Relaxed structures: AuBiAsBr

In AuBiAsBr, every Br atom was replaced by Cl or I. Each began in the structure of AuBiAsBr, and the atoms and the lattice relaxed within its symmetry.

AuBiAsCl (R3m), unstable to distortion according to a learned potential, relaxed in PBE+D3(BJ) (VASP):
{"group": "R3m", "cell": {"a": 3.951, "c": 25.835}, "sites": [["As", "3a", 0, 0, 0.3929], ["Au", "3a", 0, 0, 0.4848], ["Bi", "3a", 0, 0, 0.9995], ["Cl", "3a", 0, 0, 0.8728]]}

AuBiAsI (R3m), held on the lattice of AuBiAsBr, relaxed in PBE+D3(BJ) (VASP):
{"group": "R3m", "cell": {"a": 4.011, "c": 26.495}, "sites": [["As", "3a", 0, 0, 0.3917], ["Au", "3a", 0, 0, 0.4812], ["Bi", "3a", 0, 0, 0.0023], ["I", "3a", 0, 0, 0.8749]]}
